Relaxed structures: Mo4RuCo

Hydrostatic pressure was applied to Mo4RuCo. The atoms and the lattice relaxed at each pressure.

Mo4RuCo (R-3m), at 1.5 GPa, relaxed in PBEsol (VASP):
{"group": "R-3m", "cell": {"a": 3.671, "c": 24.362}, "sites": [["Co", "3a", 0, 0, 0], ["Mo", "6c", 0, 0, 0.1112], ["Mo", "6c", 0, 0, 0.3808], ["Ru", "3b", 0, 0, 0.5]]}

Mo4RuCo (R-3m), at 3 GPa, relaxed in PBEsol (VASP):
{"group": "R-3m", "cell": {"a": 3.656, "c": 24.394}, "sites": [["Co", "3a", 0, 0, 0], ["Mo", "6c", 0, 0, 0.1111], ["Mo", "6c", 0, 0, 0.3808], ["Ru", "3b", 0, 0, 0.5]]}

Mo4RuCo (R-3m), at 6 GPa, relaxed in PBEsol (VASP):
{"group": "R-3m", "cell": {"a": 3.628, "c": 24.448}, "sites": [["Co", "3a", 0, 0, 0], ["Mo", "6c", 0, 0, 0.1109], ["Mo", "6c", 0, 0, 0.3809], ["Ru", "3b", 0, 0, 0.5]]}
